Relaxed structures: In2AlAs3

Films of In2AlAs3 with (010) faces were cut to different thicknesses. Each has the bulk's composition, and bare surfaces. Indices refer to the conventional cell of the ordered crystal (Cc). On the cubic axes of the simpler crystal in which Al and In aren't told apart, (010) is of the type {110}. The in-plane lattice was held at the bulk's, and all atoms relaxed.

The (010) surface of In2AlAs3 (Cc), 6.4 Å film, relaxed in PBE (VASP):
12
Lattice="7.3715 0 0 -2.4438 6.9591 0 0 0 17.5049" pbc="T T F"
As -1.132 3.568 6.33
As 1.188 6.845 6.332
In 5.967 0.996 6.979
Al 1.044 4.487 7.016
As 2.586 3.393 8.593
In 2.689 0.707 8.753
In 5.153 4.186 8.752
As -2.322 6.872 8.912
Al 5.951 1.007 10.489
In 1.06 4.476 10.526
As 3.775 0.088 11.175
As 6.095 3.365 11.173

The (010) surface of In2AlAs3 (Cc), 12.8 Å film, relaxed in PBE (VASP):
24
Lattice="7.3715 0 0 -2.4438 6.9591 0 0 0 23.9022" pbc="T T F"
As -1.166 3.594 6.282
As 1.135 6.881 6.338
In 5.877 1.065 7.058
Al 0.951 4.547 7.1
As 2.498 3.457 8.647
In 5.029 4.294 8.602
In 2.555 0.784 8.674
As -2.416 6.932 8.934
As 6.205 3.303 10.826
As 3.839 0.027 10.945
In 1.317 4.293 10.92
Al 6.231 0.813 10.98
Al 2.545 0.813 12.922
As 0.153 0.027 12.958
In 5.003 4.293 12.982
As 2.519 3.303 13.076
As 1.269 6.932 14.968
In 6.241 0.784 15.228
As -1.188 3.457 15.255
In 1.343 4.294 15.301
In 2.191 1.065 16.844
Al 4.637 4.547 16.802
As 2.52 3.594 17.62
As 4.82 6.881 17.564

The (010) surface of In2AlAs3 (Cc), 19.2 Å film, relaxed in PBE (VASP):
36
Lattice="7.3715 0 0 -2.4438 6.9591 0 0 0 30.2995" pbc="T T F"
As -1.196 3.619 6.284
As 1.102 6.903 6.346
In 5.849 1.088 7.047
Al 0.925 4.566 7.096
As 2.475 3.473 8.636
In 5.007 4.311 8.612
In 2.532 0.799 8.691
As 4.928 6.952 8.919
As 6.175 3.325 10.843
In 1.289 4.313 10.898
As 3.813 0.046 10.966
Al 6.203 0.834 10.957
As 0.144 0.033 12.913
Al 2.523 0.829 12.958
As 2.506 3.314 13.039
In 4.982 4.308 13.019
As 3.67 0.005 15.009
In 6.196 0.831 15.105
In 1.288 4.31 15.195
As 6.133 3.484 15.291
In 2.518 0.828 17.281
Al 4.987 4.309 17.341
As 4.97 6.794 17.261
As 2.607 3.512 17.386
As -1.095 3.525 19.334
Al 1.295 4.314 19.342
In 6.196 0.834 19.401
As 1.268 6.805 19.456
As 2.464 3.472 21.381
In 4.995 4.279 21.608
In 2.543 0.831 21.687
As -2.433 6.952 21.663
Al 5.833 1.086 23.203
In 0.941 4.567 23.253
As 3.711 0.14 24.015
As 6.01 3.423 23.953
